Relaxed structures: In3Ga2P2As3

Films of In3Ga2P2As3 with (11-20) faces were cut to different thicknesses. Each has the bulk's composition, and bare surfaces. Indices refer to the conventional cell of the ordered crystal (R3m). The in-plane lattice was held at the bulk's, and all atoms relaxed.

In3Ga2P2As3 (R3m), relaxed in r2SCAN (VASP):
{"group": "R3m", "cell": {"a": 4.137, "c": 50.779}, "sites": [["As", "3a", 0, 0, 0.3992], ["As", "3a", 0, 0, 0.602], ["As", "3a", 0, 0, 0.7962], ["Ga", "3a", 0, 0, 0.0507], ["Ga", "3a", 0, 0, 0.4476], ["In", "3a", 0, 0, 0.2491], ["In", "3a", 0, 0, 0.6537], ["In", "3a", 0, 0, 0.8483], ["P", "3a", 0, 0, 0.0042], ["P", "3a", 0, 0, 0.1989]]}

In3Ga2P2As3 (R3m), relaxed in PBEsol (VASP):
{"group": "R3m", "cell": {"a": 4.125, "c": 50.623}, "sites": [["As", "3a", 0, 0, 0.2037], ["As", "3a", 0, 0, 0.3981], ["As", "3a", 0, 0, 0.6008], ["Ga", "3a", 0, 0, 0.5523], ["Ga", "3a", 0, 0, 0.9493], ["In", "3a", 0, 0, 0.1516], ["In", "3a", 0, 0, 0.3463], ["In", "3a", 0, 0, 0.751], ["P", "3a", 0, 0, 0.8011], ["P", "3a", 0, 0, 0.9959]]}

The (11-20) surface of In3Ga2P2As3 (R3m), 4.1 Å film, relaxed in r2SCAN (VASP):
20
Lattice="17.094 0.0007 0 -1.0013 7.0944 0 0 0 15.0627" pbc="T T F"
As 13.785 0.589 6.088
P 9.721 4.727 6.248
As 6.532 1.852 6.346
P -0.201 3.538 6.281
As 2.602 6.248 6.367
In 16.065 1.327 7.156
Ga 1.847 4.095 7.214
In 11.955 5.451 7.184
In 8.87 2.588 7.274
Ga 4.764 6.833 7.287
Ga 2.348 0.548 7.849
Ga 5.265 3.286 7.776
In 8.369 6.136 7.789
In 12.455 1.904 7.879
In 15.564 4.875 7.907
As 3.102 2.7 8.695
As 6.032 5.399 8.717
P 10.222 1.18 8.814
P -0.702 7.085 8.781
As 13.285 4.136 8.974

The (11-20) surface of In3Ga2P2As3 (R3m), 4.1 Å film, relaxed in PBEsol (VASP):
20
Lattice="17.0416 0 0 -0.9985 7.0745 0 0 0 15.0627" pbc="T T F"
As 13.745 0.578 6.082
P 9.691 4.717 6.241
As 6.517 1.849 6.324
P -0.201 3.518 6.269
As 2.597 6.229 6.347
In 16.01 1.322 7.175
Ga 1.841 4.082 7.221
In 11.91 5.439 7.205
In 8.841 2.587 7.281
Ga 4.753 6.82 7.295
Ga 2.34 0.545 7.841
Ga 5.252 3.282 7.767
In 8.342 6.124 7.782
In 12.41 1.901 7.858
In 15.511 4.859 7.888
As 3.096 2.692 8.716
As 6.018 5.386 8.739
P 10.191 1.18 8.822
P -0.7 7.056 8.793
As 13.246 4.115 8.981

The (11-20) surface of In3Ga2P2As3 (R3m), 6.2 Å film, relaxed in r2SCAN (VASP):
30
Lattice="17.094 0.0007 0 -1.0013 7.0944 0 0 0 17.1254" pbc="T T F"
As 13.623 0.787 6.118
As 6.326 2.058 6.342
P -0.28 3.629 6.271
P 9.498 4.948 6.252
As 2.463 6.381 6.359
In 11.917 5.453 6.743
In 16.109 1.265 6.789
In 8.848 2.588 6.832
Ga 1.887 4.083 6.935
Ga 4.758 6.867 6.963
Ga 2.666 0.207 8.563
P 10.19 1.255 8.563
In 12.766 1.548 8.563
As 3.11 2.687 8.563
Ga 5.582 2.974 8.563
As 13.296 4.134 8.563
In 15.932 4.503 8.563
As 6.017 5.465 8.563
In 8.672 5.83 8.563
P -0.706 7.026 8.563
Ga 1.887 4.083 10.19
Ga 4.758 6.867 10.162
In 16.109 1.265 10.337
In 8.848 2.588 10.294
In 11.917 5.453 10.383
As 6.326 2.058 10.783
As 2.463 6.381 10.766
P -0.28 3.629 10.854
P 9.498 4.948 10.873
As 13.623 0.787 11.008

The (11-20) surface of In3Ga2P2As3 (R3m), 6.2 Å film, relaxed in PBEsol (VASP):
30
Lattice="17.0416 0 0 -0.9985 7.0745 0 0 0 17.1254" pbc="T T F"
As 13.575 0.792 6.118
As 6.306 2.06 6.335
P -0.292 3.624 6.266
P 9.464 4.942 6.251
As 2.446 6.367 6.351
In 16.051 1.266 6.815
In 11.876 5.443 6.767
In 8.822 2.588 6.854
Ga 1.873 4.07 6.951
Ga 4.742 6.85 6.978
Ga 2.67 0.19 8.563
P 10.166 1.243 8.563
In 12.736 1.528 8.563
As 3.107 2.668 8.563
Ga 5.58 2.954 8.563
As 13.264 4.113 8.563
In 15.898 4.479 8.563
As 6.008 5.442 8.563
In 8.658 5.802 8.563
P -0.699 6.999 8.563
Ga 4.742 6.85 10.147
Ga 1.873 4.07 10.174
In 16.051 1.266 10.311
In 8.822 2.588 10.271
In 11.876 5.443 10.358
As 6.306 2.06 10.79
As 2.446 6.367 10.775
P -0.292 3.624 10.859
P 9.464 4.942 10.875
As 13.575 0.792 11.007

The (11-20) surface of In3Ga2P2As3 (R3m), 8.3 Å film, relaxed in r2SCAN (VASP):
40
Lattice="17.094 0.0007 0 -1.0013 7.0944 0 0 0 19.188" pbc="T T F"
As 13.641 0.779 6.016
P -0.266 3.627 6.247
P 9.489 4.944 6.205
As 6.309 2.054 6.37
As 2.471 6.378 6.397
In 11.874 5.51 6.813
In 16.063 1.307 6.882
In 8.792 2.643 6.963
Ga 1.853 4.108 7.045
Ga 4.729 6.896 7.102
In 12.677 1.646 8.335
In 15.845 4.578 8.409
In 8.617 5.902 8.411
Ga 2.596 0.275 8.49
Ga 5.512 3.047 8.49
P 10.146 1.3 8.611
As 3.062 2.731 8.639
As 13.235 4.195 8.597
As 5.991 5.505 8.639
P -0.755 7.073 8.611
As 6.491 1.958 10.549
As 2.562 6.278 10.549
As 13.736 0.647 10.591
P -0.255 3.526 10.577
P 9.646 4.847 10.577
Ga 2.095 3.822 10.698
Ga 5.012 6.594 10.698
In 16.346 1.031 10.779
In 9.117 2.354 10.777
In 12.177 5.193 10.853
Ga 2.353 0.561 12.143
Ga 5.23 3.349 12.086
In 8.291 6.19 12.225
In 15.563 4.854 12.306
In 12.374 1.963 12.375
As 2.971 2.831 12.791
As 5.808 5.602 12.818
P 0.234 0.08 12.941
P 9.99 1.397 12.983
As 13.141 4.327 13.172

The (11-20) surface of In3Ga2P2As3 (R3m), 8.3 Å film, relaxed in PBEsol (VASP):
40
Lattice="17.0416 0 0 -0.9985 7.0745 0 0 0 19.188" pbc="T T F"
As 13.599 0.775 6.013
P -0.274 3.62 6.245
P 9.458 4.935 6.21
As 6.288 2.057 6.366
As 2.457 6.364 6.387
In 11.832 5.499 6.847
In 16.005 1.309 6.912
In 8.761 2.647 6.999
Ga 1.842 4.098 7.062
Ga 4.71 6.885 7.126
In 12.642 1.632 8.33
In 15.802 4.557 8.412
In 8.598 5.882 8.417
Ga 2.59 0.268 8.488
Ga 5.5 3.036 8.492
P 10.122 1.293 8.621
As 3.054 2.717 8.649
As 13.199 4.174 8.613
As 5.979 5.487 8.65
P -0.753 7.047 8.619
As 6.479 1.95 10.538
As 2.555 6.254 10.539
As 13.698 0.637 10.575
P -0.254 3.51 10.569
P 9.622 4.83 10.567
Ga 2.09 3.805 10.7
Ga 5.001 6.574 10.696
In 16.301 1.02 10.776
In 9.097 2.345 10.771
In 12.143 5.169 10.858
Ga 2.341 0.561 12.126
Ga 5.209 3.348 12.062
In 8.262 6.184 12.189
In 12.331 1.962 12.341
In 15.506 4.846 12.276
As 2.956 2.827 12.801
As 5.789 5.594 12.822
P 0.225 0.082 12.943
P 9.957 1.398 12.978
As 13.099 4.312 13.175
